MoW3Se12 (P4)

This crystal was derived from WO3 (P4/ncc) by replacing O by Se, then replacing 25% of the W by Mo in an ordered pattern.

How was it computed?
The geometry is from PBE+D3(BJ) (our DFT code, 420 eV cutoff) under symmetry constraints. Single-point runs followed with the hybrid HSEsol (our DFT code) and r2SCAN+rVV10 (VASP).

Computing times, on virtual CPUs of a shared Intel Xeon (Granite Rapids) server
Method | k-points | One run
PBE+D3(BJ) (our DFT code) | 5×5×3 | 4 min on 2 CPUs
r2SCAN+rVV10 (VASP) | 5×5×3 | not given
HSEsol (our DFT code) | 3×3×1 | 7.8 min on 2 CPUs
One run is the wall time to compute the 16-atom cell from scratch, at fixed geometry with those k-points, plus any analysis of its bands, orbitals and charges, which differs between methods.

A machine-learned potential finds that this structure, once disturbed, distorts and gains at least 124 meV per atom. The HSEsol k-mesh misses a band edge, which was reached by a step of 0.09 eV along the PBE+D3(BJ) bands. Spin-orbit coupling is left out of the properties listed below, though the crystal holds W.

Where are the atoms?
data_MoW3Se12
_symmetry_space_group_name_H-M 'P4'
_symmetry_Int_Tables_number 75
_cell_length_a 6.196
_cell_length_b 6.196
_cell_length_c 11.558
_cell_angle_alpha 90
_cell_angle_beta 90
_cell_angle_gamma 90
loop_
_atom_site_label
_atom_site_fract_x
_atom_site_fract_y
_atom_site_fract_z
Se1 0.1461 0.3538 0.7507
Se2 0.3553 0.1456 0.2492
Se3 0 0 0.9995
Se4 0.5 0.5 0.5002
Se5 0 0 0.5003
Se6 0.5 0.5 0.0008
Mo1 0 0 0.1931
W1 0 0 0.6951
W2 0.5 0.5 0.3054
W3 0.5 0.5 0.806

What does the calculation predict?
Property | Method and value
Band gap (eV) | PBE+D3(BJ) gives 0.29, HSEsol gives 0.60, r2SCAN+rVV10 gives 0.43
Formation energy (eV/atom) | PBE+D3(BJ) gives −0.047
Volume per atom (Å³) | PBE+D3(BJ) gives 27.73

The machine-learned potential PET-OMAD-S+D3(BJ) has no result, as it relaxes the crystal to another structure.